Relaxed structures: Ta5W

Films of Ta5W were cut with (010) or (100) faces. Each has the bulk's composition, and bare surfaces. Indices refer to the conventional cell of the ordered crystal (Cmmm). On the cubic axes of the simpler crystal in which Ta and W aren't told apart, (010) is of the type {110} and (100) is of the type {110}. The in-plane lattice was held at the bulk's, and all atoms relaxed.

The (010) surface of Ta5W (Cmmm), 13.8 Å film, relaxed in r2SCAN:
12
Lattice="3.2653 0 0 0 4.6347 0 0 0 24.5962" pbc="T T F"
Ta 1.633 2.317 6.541
Ta 0 0 6.621
W 1.633 0 8.817
Ta 0 2.317 8.808
Ta 0 0 11.069
Ta 1.633 2.317 11.159
Ta 1.633 0 13.437
Ta 0 2.317 13.527
Ta 0 0 15.789
W 1.633 2.317 15.779
Ta 0 2.317 17.975
Ta 1.633 0 18.055

The (010) surface of Ta5W (Cmmm), 13.8 Å film, relaxed in PBEsol:
12
Lattice="3.2448 0 0 0 4.6116 0 0 0 24.5962" pbc="T T F"
Ta 1.622 2.306 6.591
Ta 0 0 6.656
W 1.622 0 8.841
Ta 0 2.306 8.834
Ta 0 0 11.087
Ta 1.622 2.306 11.165
Ta 1.622 0 13.431
Ta 0 2.306 13.509
Ta 0 0 15.763
W 1.622 2.306 15.755
Ta 0 2.306 17.94
Ta 1.622 0 18.005

The (100) surface of Ta5W (Cmmm), 13.8 Å film, relaxed in r2SCAN:
36
Lattice="3.2653 0 0 0 13.983 0 0 0 24.5321" pbc="T T F"
Ta 0 2.238 6.539
Ta 1.633 4.627 6.513
Ta 1.633 9.356 6.513
Ta 0 11.745 6.539
Ta 0 6.991 6.608
W 1.633 0 6.685
Ta 1.633 2.36 8.791
Ta 0 4.711 8.77
W 1.633 6.991 8.797
Ta 0 9.272 8.77
Ta 1.633 11.623 8.791
Ta 0 0 8.86
W 1.633 0 11.142
Ta 0 2.269 11.124
Ta 1.633 4.623 11.09
Ta 0 6.991 11.085
Ta 1.633 9.36 11.09
Ta 0 11.714 11.124
Ta 0 0 13.447
Ta 1.633 2.369 13.442
Ta 0 4.723 13.409
W 1.633 6.991 13.39
Ta 0 9.26 13.409
Ta 1.633 11.614 13.442
W 1.633 0 15.735
Ta 1.633 4.632 15.741
Ta 0 6.991 15.672
Ta 1.633 9.351 15.741
Ta 0 2.28 15.762
Ta 0 11.703 15.762
W 1.633 6.991 17.847
Ta 0 0 17.925
Ta 1.633 2.365 18.019
Ta 0 4.754 17.993
Ta 0 9.229 17.993
Ta 1.633 11.618 18.019

The (100) surface of Ta5W (Cmmm), 13.8 Å film, relaxed in PBEsol:
36
Lattice="3.2448 0 0 0 13.852 0 0 0 24.5321" pbc="T T F"
Ta 1.622 4.599 6.543
Ta 1.622 9.253 6.543
Ta 0 2.226 6.565
Ta 0 6.926 6.614
Ta 0 11.626 6.565
W 1.622 0 6.695
Ta 1.622 2.332 8.809
Ta 0 4.662 8.79
W 1.622 6.926 8.812
Ta 0 9.19 8.79
Ta 1.622 11.52 8.809
Ta 0 0 8.869
W 1.622 0 11.139
Ta 0 2.257 11.127
Ta 1.622 4.591 11.099
Ta 0 6.926 11.094
Ta 1.622 9.261 11.099
Ta 0 11.595 11.127
Ta 0 0 13.439
Ta 1.622 2.335 13.433
Ta 0 4.669 13.405
W 1.622 6.926 13.393
Ta 0 9.183 13.405
Ta 1.622 11.517 13.433
W 1.622 0 15.721
Ta 0 2.264 15.742
Ta 1.622 4.594 15.723
Ta 0 6.926 15.663
Ta 1.622 9.258 15.723
Ta 0 11.588 15.742
W 1.622 6.926 17.837
Ta 0 0 17.918
Ta 1.622 2.327 17.989
Ta 0 4.7 17.967
Ta 0 9.152 17.967
Ta 1.622 11.525 17.989
